Relaxed structures: Cu4SeTe3

In Cu4SeTe3, one Te atom in 12 (site 1 of 2) was replaced by P or As. All runs used one cell of 32 atoms, in which the atoms and the lattice relaxed.

P substituting for Te (site 1 of 2) in Cu4SeTe3 (P-6m2), 1 in 12, relaxed in PBEsol (Quantum ESPRESSO):
{"group": "P-6m2", "cell": {"a": 8.133, "c": 10.357}, "sites": [["Cu", "2i", "2/3", "1/3", 0.1179], ["Cu", "2i", "2/3", "1/3", 0.3709], ["Cu", "6n", 0.151, 0.302, 0.3799], ["Cu", "6n", 0.1693, 0.3386, 0.1206], ["P", "1b", 0, 0, 0.5], ["Se", "1a", 0, 0, 0], ["Se", "3j", 0.0046, 0.5023, 0], ["Te", "2h", "1/3", "2/3", 0.2578], ["Te", "3k", 0.0001, 0.5001, 0.5], ["Te", "6n", 0.3319, 0.1659, 0.2446]]}

As substituting for Te (site 1 of 2) in Cu4SeTe3 (P-6m2), 1 in 12, relaxed in PBEsol (Quantum ESPRESSO):
{"group": "P-6m2", "cell": {"a": 8.166, "c": 10.345}, "sites": [["As", "1b", 0, 0, 0.5], ["Cu", "2i", "2/3", "1/3", 0.1188], ["Cu", "2i", "2/3", "1/3", 0.3703], ["Cu", "6n", 0.1596, 0.3192, 0.3766], ["Cu", "6n", 0.1683, 0.3365, 0.1194], ["Se", "1a", 0, 0, 0], ["Se", "3j", 0.0011, 0.5005, 0], ["Te", "2h", "1/3", "2/3", 0.2525], ["Te", "3k", 0.5003, 0.0005, 0.5], ["Te", "6n", 0.33, 0.165, 0.2474]]}
